Relaxed structures: CuAg5

Biaxial strain was applied to CuAg5 in the (001) plane. Positive strain is tensile. The atoms and the rest of the lattice relaxed, so that the only stress is the imposed one.

CuAg5 (Cmmm), -3% biaxial strain in the (001) plane, relaxed in r2SCAN (VASP):
{"group": "Cmmm", "cell": {"a": 3.906, "b": 11.692, "c": 4.229}, "sites": [["Ag", "2c", 0, 0.5, 0.5], ["Ag", "4i", 0, 0.3392, 0], ["Ag", "4j", 0, 0.1645, 0.5], ["Cu", "2a", 0, 0, 0]]}

CuAg5 (Cmmm), -3% biaxial strain in the (001) plane, relaxed in PBEsol (VASP):
{"group": "Cmmm", "cell": {"a": 3.85, "b": 11.581, "c": 4.175}, "sites": [["Ag", "2c", 0, 0.5, 0.5], ["Ag", "4i", 0, 0.3388, 0], ["Ag", "4j", 0, 0.1647, 0.5], ["Cu", "2a", 0, 0, 0]]}

CuAg5 (Cmmm), -1.5% biaxial strain in the (001) plane, relaxed in r2SCAN (VASP):
{"group": "Cmmm", "cell": {"a": 3.966, "b": 11.873, "c": 4.141}, "sites": [["Ag", "2c", 0, 0.5, 0.5], ["Ag", "4i", 0, 0.3385, 0], ["Ag", "4j", 0, 0.1638, 0.5], ["Cu", "2a", 0, 0, 0]]}

CuAg5 (Cmmm), -1.5% biaxial strain in the (001) plane, relaxed in PBEsol (VASP):
{"group": "Cmmm", "cell": {"a": 3.91, "b": 11.76, "c": 4.09}, "sites": [["Ag", "2c", 0, 0.5, 0.5], ["Ag", "4i", 0, 0.3381, 0], ["Ag", "4j", 0, 0.1641, 0.5], ["Cu", "2a", 0, 0, 0]]}

CuAg5 (Cmmm), +1.5% biaxial strain in the (001) plane, relaxed in r2SCAN (VASP):
{"group": "Cmmm", "cell": {"a": 4.087, "b": 12.235, "c": 3.954}, "sites": [["Ag", "2c", 0, 0.5, 0.5], ["Ag", "4i", 0, 0.3364, 0], ["Ag", "4j", 0, 0.1619, 0.5], ["Cu", "2a", 0, 0, 0]]}

CuAg5 (Cmmm), +1.5% biaxial strain in the (001) plane, relaxed in PBEsol (VASP):
{"group": "Cmmm", "cell": {"a": 4.029, "b": 12.118, "c": 3.905}, "sites": [["Ag", "2c", 0, 0.5, 0.5], ["Ag", "4i", 0, 0.3362, 0], ["Ag", "4j", 0, 0.1624, 0.5], ["Cu", "2a", 0, 0, 0]]}

CuAg5 (Cmmm), +3% biaxial strain in the (001) plane, relaxed in r2SCAN (VASP):
{"group": "Cmmm", "cell": {"a": 4.148, "b": 12.415, "c": 3.854}, "sites": [["Ag", "2c", 0, 0.5, 0.5], ["Ag", "4i", 0, 0.335, 0], ["Ag", "4j", 0, 0.1604, 0.5], ["Cu", "2a", 0, 0, 0]]}

CuAg5 (Cmmm), +3% biaxial strain in the (001) plane, relaxed in PBEsol (VASP):
{"group": "Cmmm", "cell": {"a": 4.089, "b": 12.297, "c": 3.807}, "sites": [["Ag", "2c", 0, 0.5, 0.5], ["Ag", "4i", 0, 0.335, 0], ["Ag", "4j", 0, 0.1612, 0.5], ["Cu", "2a", 0, 0, 0]]}

CuAg5 (Cmmm), +3% biaxial strain in the (001) plane, other dimensions held, relaxed in r2SCAN (VASP):
{"group": "Cmmm", "cell": {"a": 4.148, "b": 12.415, "c": 4.053}, "sites": [["Ag", "2c", 0, 0.5, 0.5], ["Ag", "4i", 0, 0.3369, 0], ["Ag", "4j", 0, 0.1618, 0.5], ["Cu", "2a", 0, 0, 0]]}

CuAg5 (Cmmm), +3% biaxial strain in the (001) plane, other dimensions held, relaxed in PBEsol (VASP):
{"group": "Cmmm", "cell": {"a": 4.089, "b": 12.297, "c": 4.004}, "sites": [["Ag", "2c", 0, 0.5, 0.5], ["Ag", "4i", 0, 0.3366, 0], ["Ag", "4j", 0, 0.1624, 0.5], ["Cu", "2a", 0, 0, 0]]}
